Relaxed structures: ZnSiN2

Films of ZnSiN2 with (11-20) faces were cut to different thicknesses. Each has the bulk's composition, and bare surfaces. Indices refer to the conventional cell of the ordered crystal (R3m). The in-plane lattice was held at the bulk's, and all atoms relaxed.

The (11-20) surface of ZnSiN2 (R3m), 4.5 Å film, relaxed in LDA (VASP):
12
Lattice="5.4065 -0.0007 0 -1.7073 4.9787 0 0 0 16.033" pbc="T T F"
N 4.31 0.617 6.25
Zn -0.794 2.432 6.608
N 0.98 3.197 6.635
Si 1.216 4.856 6.689
Zn 5.331 0.05 8.017
N 1.889 0.704 8.017
Si 1.868 2.548 8.017
N 3.462 3.117 8.017
Si 1.216 4.856 9.344
Zn -0.794 2.432 9.425
N 0.98 3.197 9.398
N 4.31 0.617 9.783

The (11-20) surface of ZnSiN2 (R3m), 6.1 Å film, relaxed in LDA (VASP):
16
Lattice="5.4065 -0.0007 0 -1.7073 4.9787 0 0 0 17.5495" pbc="T T F"
N 4.313 0.587 6.179
Zn -0.793 2.377 6.638
Si 1.236 4.881 6.746
N 0.941 3.225 6.754
Zn 5.351 0.038 7.889
N 1.906 0.696 7.977
Si 1.91 2.526 7.975
N 3.489 3.094 8.026
N 4.343 0.605 9.524
Si 2.764 0.037 9.575
N 1.053 3.185 9.573
Zn 4.498 2.527 9.661
N 1.795 0.736 10.796
Si 2.09 2.391 10.804
Zn -1.647 4.866 10.912
N 3.459 3.076 11.371

The (11-20) surface of ZnSiN2 (R3m), 7.6 Å film, relaxed in LDA (VASP):
20
Lattice="5.4065 -0.0007 0 -1.7073 4.9787 0 0 0 19.066" pbc="T T F"
N 4.296 0.578 6.163
Zn -0.784 2.37 6.575
N 0.942 3.213 6.749
Si 1.236 4.863 6.748
Zn 5.342 0.03 7.903
N 3.496 3.093 7.938
N 1.913 0.692 8.042
Si 1.914 2.541 7.999
Si 2.784 0.022 9.533
N 4.36 0.592 9.533
Zn 4.494 2.546 9.533
N 1.095 3.148 9.533
N 1.913 0.692 11.024
Si 1.914 2.541 11.067
N 3.496 3.093 11.128
Zn 5.342 0.03 11.163
N 0.942 3.213 12.317
Si 1.236 4.863 12.318
Zn -0.784 2.37 12.491
N 4.296 0.578 12.903

The (11-20) surface of ZnSiN2 (R3m), 9.1 Å film, relaxed in LDA (VASP):
24
Lattice="5.4065 -0.0007 0 -1.7073 4.9787 0 0 0 20.5825" pbc="T T F"
N 4.283 0.571 6.129
Zn -0.793 2.354 6.577
N 0.927 3.216 6.792
Si 1.236 4.866 6.76
Zn 5.36 0.019 7.846
N 3.494 3.086 7.944
N 1.912 0.694 8.042
Si 1.916 2.534 8.013
Si 2.798 0.036 9.547
N 4.373 0.583 9.451
Zn 4.496 2.526 9.538
N 1.086 3.158 9.589
Zn 5.349 0.037 11.044
N 1.939 0.669 10.993
Si 1.945 2.526 11.036
N 3.52 3.073 11.132
N 1.058 3.183 12.54
Si 2.77 0.044 12.569
N 4.348 0.597 12.639
Zn 4.506 2.508 12.737
N 1.781 0.727 13.79
Si 2.09 2.377 13.822
Zn -1.647 4.844 14.006
N 3.429 3.06 14.454
